Relaxed structures: HfRuIrAl

A uniaxial stress strained HfRuIrAl along [111]. Positive strain is tensile. The atoms and the rest of the lattice relaxed, so that the only stress is the imposed one.

HfRuIrAl (F-43m), relaxed in vdW-DF2 (VASP):
{"group": "F-43m", "cell": {"a": 6.411}, "sites": [["Al", "4b", 0, 0, 0.5], ["Hf", "4a", 0, 0, 0], ["Ir", "4d", 0.25, 0.25, 0.75], ["Ru", "4c", 0.25, 0.25, 0.25]]}

HfRuIrAl (F-43m), relaxed in HSEsol (VASP):
{"group": "F-43m", "cell": {"a": 6.184}, "sites": [["Al", "4b", 0, 0, 0.5], ["Hf", "4a", 0, 0, 0], ["Ir", "4d", 0.25, 0.25, 0.75], ["Ru", "4c", 0.25, 0.25, 0.25]]}

HfRuIrAl (F-43m), -1% uniaxial strain along [111], relaxed in r2SCAN (VASP):
{"group": "R3m", "cell": {"a": 4.426, "c": 10.703}, "sites": [["Al", "3a", 0, 0, 0.5], ["Hf", "3a", 0, 0, 0.0001], ["Ir", "3a", 0, 0, 0.7496], ["Ru", "3a", 0, 0, 0.2503]]}

HfRuIrAl (F-43m), -1% uniaxial strain along [111], relaxed in PBEsol (Quantum ESPRESSO):
{"group": "R3m", "cell": {"a": 4.417, "c": 10.681}, "sites": [["Al", "3a", 0, 0, 0.5], ["Hf", "3a", 0, 0, 0.9998], ["Ir", "3a", 0, 0, 0.2505], ["Ru", "3a", 0, 0, 0.7496]]}

HfRuIrAl (F-43m), -1% uniaxial strain along [111], relaxed in vdW-DF2 (VASP):
{"group": "R3m", "cell": {"a": 4.546, "c": 10.993}, "sites": [["Al", "3a", 0, 0, 0.5], ["Hf", "3a", 0, 0, 0.0002], ["Ir", "3a", 0, 0, 0.7495], ["Ru", "3a", 0, 0, 0.2504]]}

HfRuIrAl (F-43m), -1% uniaxial strain along [111], relaxed in HSE06 (VASP):
{"group": "R3m", "cell": {"a": 4.412, "c": 10.671}, "sites": [["Al", "3a", 0, 0, 0.5], ["Hf", "3a", 0, 0, 0.0001], ["Ir", "3a", 0, 0, 0.7496], ["Ru", "3a", 0, 0, 0.2503]]}

HfRuIrAl (F-43m), -1% uniaxial strain along [111], relaxed in HSEsol (VASP):
{"group": "R3m", "cell": {"a": 4.384, "c": 10.605}, "sites": [["Al", "3a", 0, 0, 0.5], ["Hf", "3a", 0, 0, 0.0001], ["Ir", "3a", 0, 0, 0.7496], ["Ru", "3a", 0, 0, 0.2503]]}

HfRuIrAl (F-43m), -1% uniaxial strain along [111], relaxed in LDA (SIESTA):
{"group": "R3m", "cell": {"a": 4.382, "c": 10.594}, "sites": [["Al", "3a", 0, 0, 0.4999], ["Hf", "3a", 0, 0, 0.0002], ["Ir", "3a", 0, 0, 0.7495], ["Ru", "3a", 0, 0, 0.2503]]}

HfRuIrAl (F-43m), +1% uniaxial strain along [111], relaxed in r2SCAN (VASP):
{"group": "R3m", "cell": {"a": 4.402, "c": 10.919}, "sites": [["Al", "3a", 0, 0, 0.5], ["Hf", "3a", 0, 0, 0.0001], ["Ir", "3a", 0, 0, 0.2496], ["Ru", "3a", 0, 0, 0.7503]]}

HfRuIrAl (F-43m), +1% uniaxial strain along [111], relaxed in PBEsol (Quantum ESPRESSO):
{"group": "R3m", "cell": {"a": 4.392, "c": 10.896}, "sites": [["Al", "3a", 0, 0, 0.5], ["Hf", "3a", 0, 0, 0.9998], ["Ir", "3a", 0, 0, 0.7505], ["Ru", "3a", 0, 0, 0.2496]]}

HfRuIrAl (F-43m), +1% uniaxial strain along [111], relaxed in vdW-DF2 (VASP):
{"group": "R3m", "cell": {"a": 4.52, "c": 11.215}, "sites": [["Al", "3a", 0, 0, 0.5], ["Hf", "3a", 0, 0, 0.9999], ["Ir", "3a", 0, 0, 0.7505], ["Ru", "3a", 0, 0, 0.2496]]}

HfRuIrAl (F-43m), +1% uniaxial strain along [111], relaxed in HSE06 (VASP):
{"group": "R3m", "cell": {"a": 4.39, "c": 10.887}, "sites": [["Al", "3a", 0, 0, 0.5], ["Hf", "3a", 0, 0, 0.9999], ["Ir", "3a", 0, 0, 0.7504], ["Ru", "3a", 0, 0, 0.2497]]}

HfRuIrAl (F-43m), +1% uniaxial strain along [111], relaxed in HSEsol (VASP):
{"group": "R3m", "cell": {"a": 4.362, "c": 10.819}, "sites": [["Al", "3a", 0, 0, 0.5], ["Hf", "3a", 0, 0, 0.0001], ["Ir", "3a", 0, 0, 0.2496], ["Ru", "3a", 0, 0, 0.7503]]}

HfRuIrAl (F-43m), +1% uniaxial strain along [111], relaxed in LDA (SIESTA):
{"group": "R3m", "cell": {"a": 4.357, "c": 10.808}, "sites": [["Al", "3a", 0, 0, 0.4999], ["Hf", "3a", 0, 0, 0.0002], ["Ir", "3a", 0, 0, 0.2496], ["Ru", "3a", 0, 0, 0.7503]]}

HfRuIrAl (F-43m), +2% uniaxial strain along [111], relaxed in r2SCAN (VASP):
{"group": "R3m", "cell": {"a": 4.391, "c": 11.027}, "sites": [["Al", "3a", 0, 0, 0.5], ["Hf", "3a", 0, 0, 0.9997], ["Ir", "3a", 0, 0, 0.7509], ["Ru", "3a", 0, 0, 0.2494]]}

HfRuIrAl (F-43m), +2% uniaxial strain along [111], relaxed in PBEsol (Quantum ESPRESSO):
{"group": "R3m", "cell": {"a": 4.38, "c": 11.004}, "sites": [["Al", "3a", 0, 0, 0.5], ["Hf", "3a", 0, 0, 0.9997], ["Ir", "3a", 0, 0, 0.751], ["Ru", "3a", 0, 0, 0.2493]]}

HfRuIrAl (F-43m), +2% uniaxial strain along [111], relaxed in vdW-DF2 (VASP):
{"group": "R3m", "cell": {"a": 4.507, "c": 11.326}, "sites": [["Al", "3a", 0, 0, 0.5], ["Hf", "3a", 0, 0, 0.9997], ["Ir", "3a", 0, 0, 0.7511], ["Ru", "3a", 0, 0, 0.2492]]}

HfRuIrAl (F-43m), +2% uniaxial strain along [111], relaxed in HSE06 (VASP):
{"group": "R3m", "cell": {"a": 4.379, "c": 10.995}, "sites": [["Al", "3a", 0, 0, 0.5001], ["Hf", "3a", 0, 0, 0.0002], ["Ir", "3a", 0, 0, 0.2492], ["Ru", "3a", 0, 0, 0.7505]]}

HfRuIrAl (F-43m), +2% uniaxial strain along [111], relaxed in HSEsol (VASP):
{"group": "R3m", "cell": {"a": 4.351, "c": 10.926}, "sites": [["Al", "3a", 0, 0, 0.5], ["Hf", "3a", 0, 0, 0.0003], ["Ir", "3a", 0, 0, 0.2492], ["Ru", "3a", 0, 0, 0.7505]]}

HfRuIrAl (F-43m), +2% uniaxial strain along [111], relaxed in LDA (SIESTA):
{"group": "R3m", "cell": {"a": 4.346, "c": 10.915}, "sites": [["Al", "3a", 0, 0, 0.5001], ["Hf", "3a", 0, 0, 0.9996], ["Ir", "3a", 0, 0, 0.7508], ["Ru", "3a", 0, 0, 0.2494]]}

HfRuIrAl (F-43m), +2% uniaxial strain along [111], other dimensions held, relaxed in r2SCAN (VASP):
{"group": "R3m", "cell": {"a": 4.414, "c": 11.027}, "sites": [["Al", "3a", 0, 0, 0.5], ["Hf", "3a", 0, 0, 0.9998], ["Ir", "3a", 0, 0, 0.7507], ["Ru", "3a", 0, 0, 0.2496]]}

HfRuIrAl (F-43m), +2% uniaxial strain along [111], other dimensions held, relaxed in PBEsol (Quantum ESPRESSO):
{"group": "R3m", "cell": {"a": 4.404, "c": 11.004}, "sites": [["Al", "3a", 0, 0, 0.5], ["Hf", "3a", 0, 0, 0.9998], ["Ir", "3a", 0, 0, 0.7508], ["Ru", "3a", 0, 0, 0.2495]]}

HfRuIrAl (F-43m), +2% uniaxial strain along [111], other dimensions held, relaxed in vdW-DF2 (VASP):
{"group": "R3m", "cell": {"a": 4.533, "c": 11.326}, "sites": [["Al", "3a", 0, 0, 0.5], ["Hf", "3a", 0, 0, 0.0002], ["Ir", "3a", 0, 0, 0.2492], ["Ru", "3a", 0, 0, 0.7506]]}

HfRuIrAl (F-43m), +2% uniaxial strain along [111], other dimensions held, relaxed in HSE06 (VASP):
{"group": "R3m", "cell": {"a": 4.401, "c": 10.995}, "sites": [["Al", "3a", 0, 0, 0.5], ["Hf", "3a", 0, 0, 0.9998], ["Ir", "3a", 0, 0, 0.7507], ["Ru", "3a", 0, 0, 0.2496]]}

HfRuIrAl (F-43m), +2% uniaxial strain along [111], other dimensions held, relaxed in HSEsol (VASP):
{"group": "R3m", "cell": {"a": 4.373, "c": 10.926}, "sites": [["Al", "3a", 0, 0, 0.5], ["Hf", "3a", 0, 0, 0.9998], ["Ir", "3a", 0, 0, 0.7506], ["Ru", "3a", 0, 0, 0.2496]]}

HfRuIrAl (F-43m), +2% uniaxial strain along [111], other dimensions held, relaxed in LDA (SIESTA):
{"group": "R3m", "cell": {"a": 4.369, "c": 10.915}, "sites": [["Al", "3a", 0, 0, 0.5001], ["Hf", "3a", 0, 0, 0.9997], ["Ir", "3a", 0, 0, 0.7507], ["Ru", "3a", 0, 0, 0.2495]]}
